Relaxed structures: Hg4SSe2Te

In Hg4SSe2Te, a fraction x of the Hg atoms was replaced by Zn. Every composition used one cell of 8 atoms with 4 of these sites, and the atoms and the lattice relaxed.

Hg4SSe2Te (Pmm2), relaxed in PBEsol+U (VASP):
{"group": "Pmm2", "cell": {"a": 4.362, "b": 8.743, "c": 6.16}, "sites": [["Hg", "1a", 0, 0, 0.221], ["Hg", "1b", 0, 0.5, 0.2846], ["Hg", "2h", 0.5, 0.2346, 0.7485], ["S", "1c", 0.5, 0, 0.9988], ["Se", "2g", 0, 0.2369, 0.4988], ["Te", "1d", 0.5, 0.5, 0.0008]]}

Hg4SSe2Te (Pmm2), relaxed in r2SCAN+D3(BJ)-ATM (our DFT code):
{"group": "Pmm2", "cell": {"a": 4.373, "b": 8.76, "c": 6.177}, "sites": [["Hg", "1a", 0, 0, 0.2179], ["Hg", "1b", 0, 0.5, 0.2885], ["Hg", "2h", 0.5, 0.2356, 0.7481], ["S", "1c", 0.5, 0, 0.9981], ["Se", "2g", 0, 0.2357, 0.4986], ["Te", "1d", 0.5, 0.5, 0.0021]]}

Hg4SSe2Te (Pmm2), relaxed in LDA (CP2K):
{"group": "Pmm2", "cell": {"a": 4.323, "b": 8.667, "c": 6.097}, "sites": [["Hg", "1a", 0, 0, 0.221], ["Hg", "1b", 0, 0.5, 0.2865], ["Hg", "2h", 0.5, 0.2332, 0.7478], ["S", "1c", 0.5, 0, 0.9994], ["Se", "2g", 0, 0.2364, 0.4987], ["Te", "1d", 0.5, 0.5, 0.0001]]}

ZnHg3SSe2Te (Pmm2), relaxed in PBEsol (our DFT code):
{"group": "Pmm2", "cell": {"a": 4.227, "b": 8.587, "c": 6.02}, "sites": [["Hg", "1b", 0, 0.5, 0.2847], ["Hg", "2h", 0.5, 0.2209, 0.7503], ["S", "1c", 0.5, 0, 0.0355], ["Se", "2g", 0, 0.2243, 0.4833], ["Te", "1d", 0.5, 0.5, 0.9848], ["Zn", "1a", 0, 0, 0.2278]]}

ZnHg3SSe2Te (Pmm2), relaxed in HSE06 (our DFT code):
{"group": "Pmm2", "cell": {"a": 4.299, "b": 8.658, "c": 6.028}, "sites": [["Hg", "1b", 0, 0.5, 0.2789], ["Hg", "2h", 0.5, 0.2223, 0.7493], ["S", "1c", 0.5, 0, 0.0332], ["Se", "2g", 0, 0.2257, 0.4859], ["Te", "1d", 0.5, 0.5, 0.9868], ["Zn", "1a", 0, 0, 0.2306]]}

Zn2Hg2SSe2Te (Pmm2), relaxed in PBEsol (our DFT code):
{"group": "Pmm2", "cell": {"a": 4.157, "b": 8.332, "c": 5.963}, "sites": [["Hg", "2h", 0.5, 0.232, 0.748], ["S", "1c", 0.5, 0, 0.0283], ["Se", "2g", 0, 0.2385, 0.4731], ["Te", "1d", 0.5, 0.5, 0.0222], ["Zn", "1a", 0, 0, 0.2246], ["Zn", "1b", 0, 0.5, 0.2828]]}

Zn2Hg2SSe2Te (Pmm2), relaxed in PBEsol+U (VASP):
{"group": "Pmm2", "cell": {"a": 4.143, "b": 8.292, "c": 5.92}, "sites": [["Hg", "2h", 0.5, 0.2319, 0.7479], ["S", "1c", 0.5, 0, 0.0337], ["Se", "2g", 0, 0.2383, 0.4689], ["Te", "1d", 0.5, 0.5, 0.0256], ["Zn", "1a", 0, 0, 0.224], ["Zn", "1b", 0, 0.5, 0.2833]]}

Zn2Hg2SSe2Te (Pmm2), relaxed in r2SCAN+D3(BJ)-ATM (our DFT code):
{"group": "Pmm2", "cell": {"a": 4.173, "b": 8.345, "c": 5.987}, "sites": [["Hg", "2h", 0.5, 0.2322, 0.7476], ["S", "1c", 0.5, 0, 0.0299], ["Se", "2g", 0, 0.2385, 0.4725], ["Te", "1d", 0.5, 0.5, 0.0228], ["Zn", "1a", 0, 0, 0.225], ["Zn", "1b", 0, 0.5, 0.282]]}

Zn2Hg2SSe2Te (Pmm2), relaxed in HSE06 (our DFT code):
{"group": "Pmm2", "cell": {"a": 4.208, "b": 8.419, "c": 6.008}, "sites": [["Hg", "2h", 0.5, 0.2331, 0.7477], ["S", "1c", 0.5, 0, 0.0253], ["Se", "2g", 0, 0.2387, 0.4754], ["Te", "1d", 0.5, 0.5, 0.021], ["Zn", "1a", 0, 0, 0.2257], ["Zn", "1b", 0, 0.5, 0.2816]]}

Zn2Hg2SSe2Te (Pmm2), relaxed in LDA (CP2K):
{"group": "Pmm2", "cell": {"a": 4.127, "b": 8.267, "c": 5.915}, "sites": [["Hg", "2h", 0.5, 0.2303, 0.7474], ["S", "1c", 0.5, 0, 0.0302], ["Se", "2g", 0, 0.2384, 0.4729], ["Te", "1d", 0.5, 0.5, 0.0218], ["Zn", "1a", 0, 0, 0.225], ["Zn", "1b", 0, 0.5, 0.2826]]}

Zn3HgSSe2Te (Pmm2), relaxed in PBEsol (our DFT code):
{"group": "Pmm2", "cell": {"a": 4.106, "b": 8.162, "c": 5.809}, "sites": [["Hg", "1a", 0, 0, 0.2248], ["S", "1c", 0.5, 0, 0.9637], ["Se", "2g", 0, 0.2515, 0.5136], ["Te", "1d", 0.5, 0.5, 0.009], ["Zn", "1b", 0, 0.5, 0.282], ["Zn", "2h", 0.5, 0.238, 0.7466]]}

Zn3HgSSe2Te (Pmm2), relaxed in HSE06 (our DFT code):
{"group": "Pmm2", "cell": {"a": 4.15, "b": 8.254, "c": 5.879}, "sites": [["Hg", "1a", 0, 0, 0.2262], ["S", "1c", 0.5, 0, 0.9664], ["Se", "2g", 0, 0.2508, 0.5124], ["Te", "1d", 0.5, 0.5, 0.0082], ["Zn", "1b", 0, 0.5, 0.2814], ["Zn", "2h", 0.5, 0.2374, 0.7465]]}

Zn4SSe2Te (Pmm2), relaxed in PBEsol+U (VASP):
{"group": "Pmm2", "cell": {"a": 3.971, "b": 7.959, "c": 5.575}, "sites": [["S", "1c", 0.5, 0, 0.0007], ["Se", "2g", 0, 0.2358, 0.4991], ["Te", "1d", 0.5, 0.5, 0.9979], ["Zn", "1a", 0, 0, 0.2225], ["Zn", "1b", 0, 0.5, 0.2861], ["Zn", "2h", 0.5, 0.2266, 0.7473]]}

Zn4SSe2Te (Pmm2), relaxed in r2SCAN+D3(BJ)-ATM (our DFT code):
{"group": "Pmm2", "cell": {"a": 4.025, "b": 8.064, "c": 5.654}, "sites": [["S", "1c", 0.5, 0, 0.0003], ["Se", "2g", 0, 0.2365, 0.4991], ["Te", "1d", 0.5, 0.5, 0.9985], ["Zn", "1a", 0, 0, 0.2238], ["Zn", "1b", 0, 0.5, 0.2846], ["Zn", "2h", 0.5, 0.2283, 0.7472]]}

Zn4SSe2Te (Pmm2), relaxed in HSE06 (our DFT code):
{"group": "Pmm2", "cell": {"a": 4.063, "b": 8.141, "c": 5.72}, "sites": [["S", "1c", 0.5, 0, 0.9999], ["Se", "2g", 0, 0.2369, 0.4992], ["Te", "1d", 0.5, 0.5, 0.9987], ["Zn", "1a", 0, 0, 0.225], ["Zn", "1b", 0, 0.5, 0.2836], ["Zn", "2h", 0.5, 0.2285, 0.7472]]}
